Crystal record: Sn3Si2GeC6 (Cm)

This crystal was derived from SnSiC2 (R3m; itself made from SiGe by substitution) by replacing 33.3% of the Si by Ge in an ordered pattern.

Our DFT code relaxed the cell in PBE, with our DFT code's soft PAW datasets, plane waves to 420 eV, Gaussian smearing of 0.02 eV. That geometry also served for G0W0@PBE (VASP) and SCAN (VASP). A copy was also relaxed with the machine-learned potential PET-OMAD-S.

Computing times, on virtual CPUs of a shared Intel Xeon (Granite Rapids) server
Method | k-points | One run
PBE (our DFT code) | 5×5×4 | 88 s on 1 CPU
SCAN (VASP) | 5×5×4 | not given
HSEsol (VASP) | 3×3×3 | not given
G0W0@PBE (VASP) | 2×2×2 | not given
PET-OMAD-S | n/a | under 1 s on 1 CPU
One run is the wall time to compute the 12-atom cell from scratch, at fixed geometry with those k-points, plus any analysis of its bands, orbitals and charges, which differs between methods.

The G0W0@PBE gap is rough, as its k-mesh is coarse. The formation energy's elemental references include diamond-cubic C.

Monoclinic, Cm (No. 8), with a = 5.849 Å, b = 10.132 Å, c = 5.872 Å, β = 109.4°
C 2a (0.715, 0, 0.142), 4b (0.219, 0.1661, 0.158), 4b (0.193, 0.3256, 0.601), 2a (0.214, 0, 0.602)
Ge 2a (0.832, 0, 0.495)
Si 4b (0.331, 0.1664, 0.495)
Sn 4b (0.334, 0.3314, 0.001), 2a (0.333, 0, 0.001)

Si has 4 C at 1.87 to 2.00 Å; Sn has 4 C at 2.11 to 2.22 Å; Ge has 4 C at 1.95 to 2.12 Å.

At 0 K, PBE finds no imaginary vibration at the zone centre. In PBE it is unstable against its elements.

Band gap (eV): PBE gives 1.08, G0W0@PBE gives 1.55, SCAN gives 1.29
Formation energy (eV/atom): PBE gives 0.479, PET-OMAD-S gives 0.477
Volume per atom (Å³): PBE gives 13.68, PET-OMAD-S gives 13.34
Mean static permittivity: PBE gives 12.6
Bulk modulus (GPa): PBE gives 152, PET-OMAD-S gives 158
Harmonic-mean hole mass (m_e): PBE gives 0.36

In PBE the gap is indirect; the valence edge is mainly C p.